Relaxed structures: GaAs

In GaAs, every Ga atom was replaced by Al or In. Each began in the structure of GaAs, and the atoms and the lattice relaxed within its symmetry.

GaAs (Pa-3), relaxed in PBEsol+D3(BJ) (VASP):
{"group": "Pa-3", "cell": {"a": 6.845}, "sites": [["As", "8c", 0.1393, 0.6393, 0.8607], ["Ga", "8c", 0.1571, 0.1571, 0.1571]]}

GaAs (Pa-3), relaxed in WC (SIESTA):
{"group": "Pa-3", "cell": {"a": 6.992}, "sites": [["As", "8c", 0.1405, 0.6405, 0.8595], ["Ga", "8c", 0.1577, 0.1577, 0.1577]]}

AlAs (Pa-3), relaxed in PBEsol+D3(BJ) (VASP):
{"group": "Pa-3", "cell": {"a": 6.87}, "sites": [["Al", "8c", 0.1564, 0.1564, 0.1564], ["As", "8c", 0.1405, 0.6405, 0.8595]]}

AlAs (Pa-3), relaxed in GAM (VASP):
{"group": "Pa-3", "cell": {"a": 7.093}, "sites": [["Al", "8c", 0.1573, 0.1573, 0.1573], ["As", "8c", 0.1451, 0.6451, 0.8549]]}

InAs (Pa-3), relaxed in PBEsol+D3(BJ) (VASP):
{"group": "Pa-3", "cell": {"a": 7.333}, "sites": [["As", "8c", 0.1347, 0.6347, 0.8653], ["In", "8c", 0.1598, 0.1598, 0.1598]]}

InAs (Pa-3), relaxed in GAM (VASP):
{"group": "Pa-3", "cell": {"a": 7.735}, "sites": [["As", "8c", 0.1418, 0.6418, 0.8582], ["In", "8c", 0.1596, 0.1596, 0.1596]]}

InAs (Pa-3), relaxed in WC (SIESTA):
{"group": "Pa-3", "cell": {"a": 7.477}, "sites": [["As", "8c", 0.1359, 0.6359, 0.8641], ["In", "8c", 0.1602, 0.1602, 0.1602]]}

AlAs (Pa-3), held on the lattice of GaAs, relaxed in PBEsol+D3(BJ) (VASP):
{"group": "Pa-3", "cell": {"a": 6.844}, "sites": [["Al", "8c", 0.1561, 0.1561, 0.1561], ["As", "8c", 0.1404, 0.6404, 0.8596]]}

AlAs (Pa-3), held on the lattice of GaAs, relaxed in GAM (VASP):
{"group": "Pa-3", "cell": {"a": 7.199}, "sites": [["Al", "8c", 0.1586, 0.1586, 0.1586], ["As", "8c", 0.1456, 0.6456, 0.8544]]}
